Relaxed structures: MgSiN2

In MgSiN2, every N atom was replaced by As or Sb. Each began in the structure of MgSiN2, and the atoms and the lattice relaxed within its symmetry.

MgSiN2 (Pna21), relaxed in rMS-RPBEl (VASP):
{"group": "Pna2_1", "cell": {"a": 5.307, "b": 6.515, "c": 5.026}, "sites": [["Mg", "4a", 0.0848, 0.1226, 0.0006], ["N", "4a", 0.0472, 0.595, 0.3595], ["N", "4a", 0.1098, 0.1561, 0.424], ["Si", "4a", 0.0695, 0.6255, 0.013]]}

MgSiN2 (Pna21), relaxed in optB88-vdW (SIESTA):
{"group": "Pna2_1", "cell": {"a": 5.32, "b": 6.518, "c": 5.046}, "sites": [["Mg", "4a", 0.084, 0.1226, 0.0022], ["N", "4a", 0.0489, 0.5967, 0.3607], ["N", "4a", 0.1083, 0.1545, 0.4216], ["Si", "4a", 0.0701, 0.6253, 0.0126]]}

MgSiAs2 (Pna21), relaxed in r2SCAN (our DFT code):
{"group": "Pna2_1", "cell": {"a": 6.851, "b": 8.306, "c": 6.608}, "sites": [["As", "4a", 0.0547, 0.6105, 0.3704], ["As", "4a", 0.1009, 0.1423, 0.405], ["Mg", "4a", 0.0906, 0.1203, 0.0094], ["Si", "4a", 0.0702, 0.6262, 0.0123]]}

MgSiAs2 (Pna21), relaxed in PBEsol (our DFT code):
{"group": "Pna2_1", "cell": {"a": 6.831, "b": 8.321, "c": 6.59}, "sites": [["As", "4a", 0.0519, 0.6114, 0.371], ["As", "4a", 0.1003, 0.1428, 0.405], ["Mg", "4a", 0.0919, 0.1188, 0.0087], ["Si", "4a", 0.0704, 0.6261, 0.0124]]}

MgSiAs2 (Pna21), relaxed in r2SCAN+D3(BJ) (our DFT code):
{"group": "Pna2_1", "cell": {"a": 6.81, "b": 8.268, "c": 6.572}, "sites": [["As", "4a", 0.0546, 0.6109, 0.3708], ["As", "4a", 0.1003, 0.1422, 0.4046], ["Mg", "4a", 0.0903, 0.12, 0.0093], ["Si", "4a", 0.0706, 0.6261, 0.0124]]}

MgSiAs2 (Pna21), relaxed in rMS-RPBEl (VASP):
{"group": "Pna2_1", "cell": {"a": 6.916, "b": 8.386, "c": 6.662}, "sites": [["As", "4a", 0.054, 0.6099, 0.3696], ["As", "4a", 0.1022, 0.1428, 0.4061], ["Mg", "4a", 0.0911, 0.1203, 0.0093], ["Si", "4a", 0.0695, 0.6264, 0.012]]}

MgSiAs2 (Pna21), relaxed in optB88-vdW (SIESTA):
{"group": "Pna2_1", "cell": {"a": 6.97, "b": 8.394, "c": 6.708}, "sites": [["As", "4a", 0.0568, 0.6128, 0.3725], ["As", "4a", 0.0989, 0.1398, 0.4027], ["Mg", "4a", 0.0918, 0.1201, 0.0095], ["Si", "4a", 0.0716, 0.6263, 0.0124]]}

MgSiSb2 (Pna21), relaxed in r2SCAN (our DFT code):
{"group": "Pna2_1", "cell": {"a": 7.497, "b": 8.956, "c": 7.222}, "sites": [["Mg", "4a", 0.0906, 0.121, 0.0111], ["Sb", "4a", 0.0605, 0.613, 0.3724], ["Sb", "4a", 0.1011, 0.1382, 0.4015], ["Si", "4a", 0.0702, 0.6272, 0.0122]]}

MgSiSb2 (Pna21), relaxed in optB88-vdW (SIESTA):
{"group": "Pna2_1", "cell": {"a": 7.613, "b": 9.058, "c": 7.322}, "sites": [["Mg", "4a", 0.0926, 0.1197, 0.0109], ["Sb", "4a", 0.0607, 0.6158, 0.3744], ["Sb", "4a", 0.0991, 0.1366, 0.3994], ["Si", "4a", 0.0716, 0.627, 0.0125]]}
